Relaxed structures: HfTiNi2Cu2In2

In HfTiNi2Cu2In2, every Ni atom was replaced by Pt or Au. Each began in the structure of HfTiNi2Cu2In2, and the atoms and the lattice relaxed within its symmetry.

HfTiNi2Cu2In2 (I-4), relaxed in BEEF-vdW (VASP):
{"group": "I-4", "cell": {"a": 6.406, "c": 12.744}, "sites": [["Cu", "8g", 0.2366, 0.7387, 0.8844], ["Hf", "2b", 0, 0, 0.5], ["Hf", "2d", 0, 0.5, 0.75], ["In", "2a", 0, 0, 0], ["In", "2c", 0, 0.5, 0.25], ["In", "4e", 0, 0, 0.2504], ["Ni", "8g", 0.2168, 0.7305, 0.6073], ["Ti", "4f", 0, 0.5, 0.0049]]}

HfTiPt2Cu2In2 (I-4), relaxed in PBEsol (Quantum ESPRESSO):
{"group": "I-4", "cell": {"a": 6.469, "c": 12.756}, "sites": [["Cu", "8g", 0.2309, 0.2385, 0.6346], ["Hf", "2b", 0, 0, 0.5], ["Hf", "2c", 0, 0.5, 0.25], ["In", "2a", 0, 0, 0], ["In", "2d", 0, 0.5, 0.75], ["In", "4f", 0, 0.5, 0.0005], ["Pt", "8g", 0.2199, 0.2309, 0.3585], ["Ti", "4e", 0, 0, 0.2393]]}

HfTiPt2Cu2In2 (I-4), relaxed in BEEF-vdW (VASP):
{"group": "I-4", "cell": {"a": 6.603, "c": 13.048}, "sites": [["Cu", "8g", 0.2333, 0.7376, 0.884], ["Hf", "2b", 0, 0, 0.5], ["Hf", "2d", 0, 0.5, 0.75], ["In", "2a", 0, 0, 0], ["In", "2c", 0, 0.5, 0.25], ["In", "4e", 0, 0, 0.25], ["Pt", "8g", 0.2157, 0.7299, 0.6071], ["Ti", "4f", 0, 0.5, 0.0099]]}

HfTiAu2Cu2In2 (I-4), relaxed in PBEsol (Quantum ESPRESSO):
{"group": "I-4", "cell": {"a": 6.093, "c": 14.82}, "sites": [["Au", "8g", 0.2372, 0.7471, 0.6227], ["Cu", "8g", 0.2423, 0.2513, 0.6201], ["Hf", "2b", 0, 0, 0.5], ["Hf", "2d", 0, 0.5, 0.75], ["In", "2a", 0, 0, 0], ["In", "2c", 0, 0.5, 0.25], ["In", "4e", 0, 0, 0.2469], ["Ti", "4f", 0, 0.5, 0.501]]}

HfTiAu2Cu2In2 (I-4), relaxed in BEEF-vdW (VASP):
{"group": "I-4", "cell": {"a": 6.201, "c": 15.428}, "sites": [["Au", "8g", 0.2304, 0.75, 0.6219], ["Cu", "8g", 0.2395, 0.2497, 0.619], ["Hf", "2b", 0, 0, 0.5], ["Hf", "2d", 0, 0.5, 0.75], ["In", "2a", 0, 0, 0], ["In", "2c", 0, 0.5, 0.25], ["In", "4e", 0, 0, 0.2435], ["Ti", "4f", 0, 0.5, 0.5014]]}

HfTiPt2Cu2In2 (I-4), held on the lattice of HfTiNi2Cu2In2, relaxed in r2SCAN (VASP):
{"group": "I-4", "cell": {"a": 6.312, "c": 12.547}, "sites": [["Cu", "8g", 0.2381, 0.7461, 0.8808], ["Hf", "2b", 0, 0, 0.5], ["Hf", "2d", 0, 0.5, 0.75], ["In", "2a", 0, 0, 0], ["In", "2c", 0, 0.5, 0.25], ["In", "4e", 0, 0, 0.2502], ["Pt", "8g", 0.2276, 0.7374, 0.6116], ["Ti", "4f", 0, 0.5, 0.0079]]}

HfTiPt2Cu2In2 (I-4), held on the lattice of HfTiNi2Cu2In2, relaxed in PBEsol (Quantum ESPRESSO):
{"group": "I-4", "cell": {"a": 6.272, "c": 12.462}, "sites": [["Cu", "8g", 0.2373, 0.2465, 0.6311], ["Hf", "2b", 0, 0, 0.5], ["Hf", "2c", 0, 0.5, 0.25], ["In", "2a", 0, 0, 0], ["In", "2d", 0, 0.5, 0.75], ["In", "4f", 0, 0.5, 0.0009], ["Pt", "8g", 0.2293, 0.2372, 0.362], ["Ti", "4e", 0, 0, 0.2417]]}

HfTiPt2Cu2In2 (I-4), held on the lattice of HfTiNi2Cu2In2, relaxed in BEEF-vdW (VASP):
{"group": "I-4", "cell": {"a": 6.406, "c": 12.745}, "sites": [["Cu", "8g", 0.2387, 0.7449, 0.8812], ["Hf", "2b", 0, 0, 0.5], ["Hf", "2d", 0, 0.5, 0.75], ["In", "2a", 0, 0, 0], ["In", "2c", 0, 0.5, 0.25], ["In", "4e", 0, 0, 0.2501], ["Pt", "8g", 0.2255, 0.7365, 0.6108], ["Ti", "4f", 0, 0.5, 0.0077]]}
